Relaxed structures: Al3N2P

One point defect at a time was put into Al3N2P: N vacancy (site 4 of 4); Al vacancy (site 2 of 6); P vacancy (site 2 of 2). The perfect cell has 36 atoms. Its lattice was held, and the atoms relaxed.

Al3N2P (Cm), relaxed in SOGGA (VASP):
{"group": "Cm", "cell": {"a": 12.429, "b": 3.331, "c": 7.952, "beta": 105.59}, "sites": [["Al", "2a", 0.0647, 0, 0.6335], ["Al", "2a", 0.1256, 0, 0.1936], ["Al", "2a", 0.2027, 0.5, 0.9235], ["Al", "2a", 0.2724, 0.5, 0.5659], ["Al", "2a", 0.3692, 0, 0.3161], ["Al", "2a", 0.4581, 0, 0.8709], ["N", "2a", 0.0973, 0.5, 0.0558], ["N", "2a", 0.1499, 0.5, 0.6818], ["N", "2a", 0.2523, 0, 0.4222], ["N", "2a", 0.4351, 0.5, 0.7331], ["P", "2a", 0.3214, 0, 0.018], ["P", "2a", 0.4915, 0.5, 0.3455]]}

A neutral N vacancy (site 4 of 4) in Al3N2P (Cm), 36-atom cell, spin-polarized, relaxed in r2SCAN (our DFT code):
35
Lattice="2.065 0 -7.7015 -6.2255 -5.0112 0.0453 -6.2255 5.0112 0.0453" pbc="T T T"
Al -6.829 -0.005 -7.08
Al -0.603 1.675 -7.125
Al -0.355 -1.67 -6.846
Al -3.842 -3.329 -6.71
Al -3.842 -0.012 -6.71
Al -3.875 3.341 -6.659
N -3.986 -1.67 -5.629
N -9.995 0.053 -5.582
N -3.77 1.617 -5.627
N -6.694 -3.283 -5.221
N -6.694 -0.058 -5.221
Al 0.604 0.107 -5.05
Al -5.622 1.564 -5.005
Al -5.79 -1.67 -4.853
Al -8.436 0.029 -4.299
Al -2.21 1.642 -4.344
Al -2.95 -1.67 -3.98
N -8.494 -1.67 -3.175
N -2.389 0.018 -3.168
N -8.614 1.652 -3.123
P -5.49 1.73 -2.773
P -5.49 4.952 -2.773
P -5.279 -1.67 -2.67
Al -3.966 3.341 -2.423
Al -4.029 -3.487 -2.24
Al -4.029 0.146 -2.24
Al -7.341 -1.67 -1.484
Al -1.161 -0.032 -1.494
Al -7.386 1.702 -1.448
N -7.286 -3.342 -0.401
N -7.286 0.001 -0.401
N -7.248 3.341 -0.408
P -10.169 -1.67 -0.11
P -3.856 -0.102 -0.004
P -10.082 1.772 0.041

A neutral N vacancy (site 4 of 4) in Al3N2P (Cm), 36-atom cell, spin-polarized, relaxed in PBEsol (our DFT code):
35
Lattice="2.0746 0 -7.7003 -6.2306 -5.0038 0.0517 -6.2306 5.0038 0.0517" pbc="T T T"
Al -6.83 -0.013 -7.074
Al -0.599 1.681 -7.125
Al -0.354 -1.668 -6.822
Al -3.844 -3.324 -6.703
Al -3.844 -0.012 -6.703
Al -3.866 3.336 -6.65
N -3.981 -1.668 -5.624
N -10.001 0.048 -5.567
N -3.77 1.62 -5.619
N -6.693 -3.282 -5.212
N -6.693 -0.054 -5.212
Al 0.607 0.107 -5.036
Al -5.624 1.561 -4.984
Al -5.784 -1.668 -4.839
Al -8.432 0.029 -4.292
Al -2.201 1.639 -4.343
Al -2.915 -1.668 -3.992
N -8.48 -1.668 -3.179
N -2.374 0.023 -3.167
N -8.604 1.645 -3.116
P -5.508 1.737 -2.751
P -5.508 4.935 -2.751
P -5.278 -1.668 -2.652
Al -3.954 3.336 -2.444
Al -4.024 -3.491 -2.248
Al -4.024 0.155 -2.248
Al -7.347 -1.668 -1.478
Al -1.181 -0.03 -1.478
Al -7.411 1.698 -1.426
N -7.292 -3.336 -0.396
N -7.292 0 -0.396
N -7.26 3.336 -0.389
P -10.192 -1.668 -0.121
P -3.86 -0.107 -0.002
P -10.091 1.775 0.05

A neutral N vacancy (site 4 of 4) in Al3N2P (Cm), 36-atom cell, spin-polarized, relaxed in SOGGA (VASP):
35
Lattice="2.0716 0 -7.6777 -6.214 -4.996 0.0536 -6.214 4.996 0.0536" pbc="T T T"
Al -6.809 -0.017 -7.051
Al -0.595 1.682 -7.104
Al -0.354 -1.665 -6.793
Al -3.831 -3.319 -6.681
Al -3.831 -0.011 -6.681
Al -3.857 3.331 -6.622
N -3.964 -1.665 -5.61
N -3.754 1.617 -5.597
N -9.968 0.048 -5.544
N -6.67 -3.277 -5.193
N -6.67 -0.054 -5.193
Al 0.609 0.107 -5.017
Al -5.605 1.558 -4.964
Al -5.762 -1.665 -4.821
Al -8.402 0.03 -4.277
Al -2.187 1.635 -4.331
Al -2.901 -1.665 -3.979
N -8.447 -1.665 -3.173
N -2.361 0.026 -3.161
N -8.575 1.639 -3.107
P -5.507 1.742 -2.734
P -5.507 4.919 -2.734
P -5.256 -1.665 -2.635
Al -3.939 3.331 -2.448
Al -4.013 -3.498 -2.252
Al -4.013 0.168 -2.252
Al -7.331 -1.665 -1.47
Al -1.196 -0.03 -1.461
Al -7.41 1.695 -1.408
N -7.271 -3.329 -0.394
N -7.271 -0.002 -0.394
N -7.242 3.331 -0.381
P -10.172 -1.665 -0.126
P -3.848 -0.109 -0.008
P -10.062 1.774 0.046

A neutral Al vacancy (site 2 of 6) in Al3N2P (Cm), 36-atom cell, relaxed in r2SCAN (our DFT code):
35
Lattice="2.065 0 -7.7015 -6.2255 -5.0112 0.0453 -6.2255 5.0112 0.0453" pbc="T T T"
Al -0.553 -1.72 -7.084
Al -6.77 0 -7.064
Al -0.553 1.72 -7.084
Al -3.899 0 -6.656
Al -3.973 -3.319 -6.648
Al -3.973 3.319 -6.648
N -3.878 -1.679 -5.608
N -3.878 1.679 -5.608
N -10.176 0 -5.533
N -6.681 -3.309 -5.186
N -6.653 0 -5.22
N -6.681 3.309 -5.186
Al -5.678 -1.671 -4.854
Al -5.678 1.671 -4.854
Al 0.464 0 -4.802
Al -2.253 -1.661 -4.387
Al -2.253 1.661 -4.387
Al -8.448 0 -4.3
N -2.383 0 -3.582
N -8.513 -1.638 -3.187
N -8.513 1.638 -3.187
P -5.338 -1.632 -2.627
P -5.338 1.632 -2.627
P 0.509 0 -2.491
Al -3.957 -3.467 -2.433
Al -3.676 0 -2.362
Al -3.957 3.467 -2.433
Al -7.341 -1.653 -1.439
Al -7.341 1.653 -1.439
N -7.308 0 -0.404
N -7.325 -3.002 -0.206
N -7.325 3.002 -0.206
P -10.272 -1.608 -0.084
P -3.933 0 -0.092
P -10.272 1.608 -0.084

A neutral Al vacancy (site 2 of 6) in Al3N2P (Cm), 36-atom cell, relaxed in PBEsol (our DFT code):
35
Lattice="2.0746 0 -7.7003 -6.2306 -5.0038 0.0517 -6.2306 5.0038 0.0517" pbc="T T T"
Al -0.551 -1.722 -7.077
Al -6.788 0 -7.069
Al -0.551 1.722 -7.077
Al -3.911 0 -6.65
Al -3.972 -3.317 -6.637
Al -3.972 3.317 -6.637
N -3.87 -1.675 -5.595
N -3.87 1.675 -5.595
N -10.171 0 -5.504
N -6.671 -3.3 -5.166
N -6.658 0 -5.217
N -6.671 3.3 -5.166
Al -5.674 -1.663 -4.836
Al 0.467 0 -4.778
Al -5.674 1.663 -4.836
Al -2.243 -1.666 -4.386
Al -2.243 1.666 -4.386
Al -8.446 0 -4.3
N -2.324 0 -3.568
N -8.508 -1.639 -3.184
N -8.508 1.639 -3.184
P -5.326 -1.586 -2.6
P -5.326 1.586 -2.6
Al -3.975 -3.465 -2.467
Al -3.975 3.465 -2.467
P 0.478 0 -2.442
Al -3.618 0 -2.336
Al -7.361 -1.652 -1.44
Al -7.361 1.652 -1.44
N -7.323 0 -0.403
N -7.332 -3.013 -0.211
N -7.332 3.013 -0.211
P -10.3 -1.618 -0.102
P -3.953 0 -0.077
P -10.3 1.618 -0.102

A neutral Al vacancy (site 2 of 6) in Al3N2P (Cm), 36-atom cell, relaxed in SOGGA (VASP):
35
Lattice="2.0716 0 -7.6777 -6.214 -4.996 0.0536 -6.214 4.996 0.0536" pbc="T T T"
Al -0.551 -1.723 -7.055
Al -6.786 0 -7.056
Al -0.551 1.723 -7.055
Al -3.964 -3.313 -6.612
Al -3.912 0 -6.629
Al -3.964 3.313 -6.612
N -3.857 -1.671 -5.573
N -3.857 1.671 -5.573
N -10.142 0 -5.475
N -6.641 0 -5.204
N -6.643 -3.29 -5.141
N -6.643 3.29 -5.141
Al -5.655 -1.655 -4.811
Al -5.655 1.655 -4.811
Al 0.462 0 -4.749
Al -2.23 -1.667 -4.376
Al -2.23 1.667 -4.376
Al -8.42 0 -4.292
N -2.277 0 -3.554
N -8.481 -1.638 -3.179
N -8.481 1.638 -3.179
P -5.3 -1.55 -2.574
P -5.3 1.55 -2.574
Al -3.976 -3.455 -2.485
Al -3.976 3.455 -2.485
P 0.468 0 -2.397
Al -3.562 0 -2.309
Al -7.352 -1.648 -1.437
Al -7.352 1.648 -1.437
N -7.311 0 -0.403
N -7.313 -3.021 -0.221
N -7.313 3.021 -0.221
P -10.285 -1.625 -0.117
P -3.951 0 -0.065
P -10.285 1.625 -0.117

A neutral P vacancy (site 2 of 2) in Al3N2P (Cm), 36-atom cell, spin-polarized, relaxed in r2SCAN (our DFT code):
35
Lattice="2.065 0 -7.7015 -6.2255 -5.0112 0.0453 -6.2255 5.0112 0.0453" pbc="T T T"
Al -0.618 -1.67 -7.1
Al -6.839 -0.012 -7.054
Al -0.613 1.683 -7.099
Al -3.908 -3.333 -6.667
Al -3.908 -0.008 -6.667
Al -3.918 3.341 -6.68
N -3.933 -1.67 -5.569
N -10.146 0.002 -5.576
N -3.92 1.668 -5.621
N -6.673 -3.316 -5.166
N -6.673 -0.024 -5.166
N -6.663 3.341 -5.193
Al 0.512 0.002 -4.862
Al -5.714 1.668 -4.816
Al -5.69 -1.67 -4.661
Al -2.208 -1.67 -4.308
Al -8.477 0.012 -4.259
Al -2.251 1.658 -4.304
N -8.511 -1.67 -3.167
N -2.29 -0.005 -3.22
N -8.516 1.675 -3.175
P -5.336 -4.868 -2.623
P -5.336 1.527 -2.623
Al -4.018 -3 -2.453
Al -4.018 -0.341 -2.453
Al -3.97 3.341 -2.35
Al -7.286 -1.67 -1.519
Al -1.143 0.014 -1.529
Al -7.369 1.656 -1.483
N -7.318 -3.328 -0.391
N -7.318 -0.013 -0.391
N -7.328 3.341 -0.405
P -3.976 -0.017 -0.136
P -10.202 1.687 -0.091
P -10.197 -1.67 -0.029

A neutral P vacancy (site 2 of 2) in Al3N2P (Cm), 36-atom cell, spin-polarized, relaxed in PBEsol (our DFT code):
35
Lattice="2.0746 0 -7.7003 -6.2306 -5.0038 0.0517 -6.2306 5.0038 0.0517" pbc="T T T"
Al -0.617 -1.668 -7.098
Al -0.605 1.682 -7.094
Al -6.835 -0.014 -7.042
Al -3.903 -3.328 -6.656
Al -3.903 -0.008 -6.656
Al -3.917 3.336 -6.668
N -3.92 -1.668 -5.556
N -10.14 0.002 -5.552
N -3.909 1.666 -5.604
N -6.67 -3.312 -5.151
N -6.67 -0.024 -5.151
N -6.66 3.336 -5.181
Al 0.519 0.002 -4.854
Al -5.712 1.666 -4.802
Al -5.686 -1.668 -4.641
Al -2.199 -1.668 -4.315
Al -8.477 0.014 -4.253
Al -2.247 1.654 -4.305
N -8.492 -1.668 -3.158
N -2.287 -0.008 -3.221
N -8.518 1.676 -3.169
P -5.346 -4.865 -2.599
P -5.346 1.529 -2.599
Al -4.029 -2.992 -2.469
Al -4.029 -0.344 -2.469
Al -3.957 3.336 -2.357
Al -7.279 -1.668 -1.507
Al -1.162 0.011 -1.521
Al -7.393 1.657 -1.469
N -7.321 -3.322 -0.385
N -7.321 -0.014 -0.385
N -7.336 3.336 -0.396
P -3.989 -0.012 -0.151
P -10.219 1.68 -0.099
P -10.215 -1.668 -0.026

A neutral P vacancy (site 2 of 2) in Al3N2P (Cm), 36-atom cell, spin-polarized, relaxed in SOGGA (VASP):
35
Lattice="2.0716 0 -7.6777 -6.214 -4.996 0.0536 -6.214 4.996 0.0536" pbc="T T T"
Al -0.618 -1.665 -7.076
Al -0.598 1.684 -7.072
Al -6.812 -0.018 -7.018
Al -3.891 -3.323 -6.631
Al -3.891 -0.008 -6.631
Al -3.909 3.331 -6.643
N -3.893 1.663 -5.58
N -3.903 -1.665 -5.535
N -10.107 0.002 -5.527
N -6.639 3.331 -5.161
N -6.648 -3.307 -5.13
N -6.648 -0.024 -5.13
Al 0.519 0.002 -4.836
Al -5.695 1.664 -4.783
Al -5.669 -1.665 -4.615
Al -2.192 -1.665 -4.304
Al -2.239 1.651 -4.295
Al -8.453 0.014 -4.241
N -2.279 -0.007 -3.214
N -8.493 1.672 -3.16
N -8.454 -1.665 -3.15
P -5.336 1.531 -2.578
Al -4.023 -2.989 -2.473
Al -4.023 -0.342 -2.473
P -11.55 0.134 -2.525
Al -3.935 3.331 -2.357
Al -7.246 -1.665 -1.503
Al -1.174 0.01 -1.51
Al -7.388 1.655 -1.457
N -7.298 -3.314 -0.383
N -7.298 -0.017 -0.383
N -7.318 3.331 -0.391
P -3.98 -0.008 -0.158
P -10.194 1.673 -0.105
P -10.195 -1.665 -0.026
